Relaxed structures: SnSb2Se2Te2

A uniaxial stress strained a sheet of SnSb2Se2Te2 along a shortest lattice vector. Positive strain is tensile. The atoms and the rest of the lattice relaxed, so that the only stress is the imposed one.

A sheet of SnSb2Se2Te2, relaxed in r2SCAN (VASP):
7
Lattice="4.1873 0 0 -2.0936 3.6263 0 0 0 23.9633" pbc="T T F"
Se 0 0 6.378
Sn 2.094 1.209 7.746
Te 0 2.418 10.413
Sb 0 0 12.174
Se 2.094 1.209 13.981
Sb 0 2.418 15.791
Te 0 0 17.526

A sheet of SnSb2Se2Te2, relaxed in PBE (GPAW):
7
Lattice="4.2073 0 0 -2.1037 3.6437 0 0 0 23.9633" pbc="T T F"
Se 0 0 6.4
Sn 2.104 1.215 7.786
Te 0 2.429 10.385
Sb 0 0 12.156
Se 2.104 1.215 13.967
Sb 0 2.429 15.788
Te 0 0 17.527

A sheet of SnSb2Se2Te2, +0.8% uniaxial strain along a shortest lattice vector, relaxed in r2SCAN (VASP):
7
Lattice="4.2205 0 0 -2.1103 3.6195 0 0 0 23.9633" pbc="T T F"
Se 0 0.03 6.41
Sn 2.11 1.233 7.77
Te 0 2.418 10.412
Sb 2.11 3.616 12.168
Se 2.11 1.196 13.969
Sb 0 2.392 15.775
Te 2.11 3.593 17.504

A sheet of SnSb2Se2Te2, +0.8% uniaxial strain along a shortest lattice vector, relaxed in PBE (GPAW):
7
Lattice="4.2419 0 0 -2.1209 3.6362 0 0 0 23.9633" pbc="T T F"
Se 0 0.029 6.423
Sn 2.121 1.237 7.802
Te 0 2.43 10.388
Sb 2.121 3.634 12.154
Se 2.121 1.202 13.96
Sb 0 2.404 15.775
Te 2.121 3.609 17.509

A sheet of SnSb2Se2Te2, +1.6% uniaxial strain along a shortest lattice vector, relaxed in r2SCAN (VASP):
7
Lattice="4.254 0 0 -2.127 3.6119 0 0 0 23.9633" pbc="T T F"
Se 0 0.063 6.437
Sn 2.127 1.26 7.79
Te 0 2.417 10.412
Sb 2.127 3.604 12.164
Se 2.127 1.182 13.96
Sb 0 2.365 15.761
Te 2.127 3.557 17.485

A sheet of SnSb2Se2Te2, +1.6% uniaxial strain along a shortest lattice vector, relaxed in PBE (GPAW):
7
Lattice="4.2755 0 0 -2.1378 3.6288 0 0 0 23.9633" pbc="T T F"
Se 0 0.059 6.445
Sn 2.138 1.261 7.817
Te 0 2.431 10.391
Sb 2.138 3.623 12.152
Se 2.138 1.189 13.952
Sb 0 2.378 15.762
Te 2.138 3.574 17.491

A sheet of SnSb2Se2Te2, +3.2% uniaxial strain along a shortest lattice vector, relaxed in r2SCAN (VASP):
7
Lattice="4.321 0 0 -2.1605 3.5963 0 0 0 23.9633" pbc="T T F"
Se 0 0.126 6.478
Sn 2.161 1.311 7.818
Te 0 2.415 10.419
Sb 2.161 3.58 12.16
Se 2.161 1.155 13.946
Sb 0 2.313 15.737
Te 2.161 3.486 17.451

A sheet of SnSb2Se2Te2, +3.2% uniaxial strain along a shortest lattice vector, relaxed in PBE (GPAW):
7
Lattice="4.3429 0 0 -2.1714 3.6152 0 0 0 23.9633" pbc="T T F"
Se 0 0.117 6.487
Sn 2.171 1.306 7.845
Te 0 2.432 10.402
Sb 2.171 3.604 12.15
Se 2.171 1.164 13.936
Sb 0 2.33 15.736
Te 2.171 3.508 17.452

A sheet of SnSb2Se2Te2, +3.2% uniaxial strain along a shortest lattice vector, other dimensions held, relaxed in r2SCAN (VASP):
7
Lattice="4.321 0 0 -2.1605 3.6261 0 0 0 23.9633" pbc="T T F"
Se 0 0.098 6.515
Sn 2.161 1.297 7.845
Te 0 2.432 10.419
Sb 2.161 3.613 12.155
Se 2.161 1.175 13.933
Sb 0 2.35 15.717
Te 2.161 3.539 17.425

A sheet of SnSb2Se2Te2, +3.2% uniaxial strain along a shortest lattice vector, other dimensions held, relaxed in PBE (GPAW):
7
Lattice="4.3429 0 0 -2.1714 3.6444 0 0 0 23.9633" pbc="T T F"
Se 0 0.09 6.522
Sn 2.171 1.294 7.87
Te 0 2.447 10.407
Sb 2.171 3.636 12.147
Se 2.171 1.183 13.923
Sb 0 2.366 15.716
Te 2.171 3.561 17.424
